Relaxed structures: Ta3SiC4

One point defect at a time was put into Ta3SiC4: Ta vacancy; Si vacancy. The perfect cell has 32 atoms. Its lattice was held, and the atoms relaxed.

A neutral Ta vacancy in Ta3SiC4 (P-43m), 32-atom cell, relaxed in PBEsol (VASP):
{"group": "I-42m", "cell": {"a": 9.409, "c": 9.409}, "sites": [["C", "8i", 0.1305, 0.1305, 0.1181], ["C", "8i", 0.1435, 0.1435, 0.6336], ["C", "16j", 0.1313, 0.3653, 0.3844], ["Si", "8i", 0.2493, 0.2493, 0.5045], ["Ta", "2a", 0, 0, 0], ["Ta", "4c", 0, 0.5, 0], ["Ta", "16j", 0.003, 0.2505, 0.7503]]}

A neutral Si vacancy in Ta3SiC4 (P-43m), 32-atom cell, relaxed in PBEsol (VASP):
{"group": "I-43m", "cell": {"a": 9.409}, "sites": [["C", "8c", 0.1361, 0.1361, 0.1361], ["C", "24g", 0.116, 0.3839, 0.3839], ["Si", "6b", 0, 0, 0.5], ["Ta", "24g", 0.0004, 0.2513, 0.7487]]}
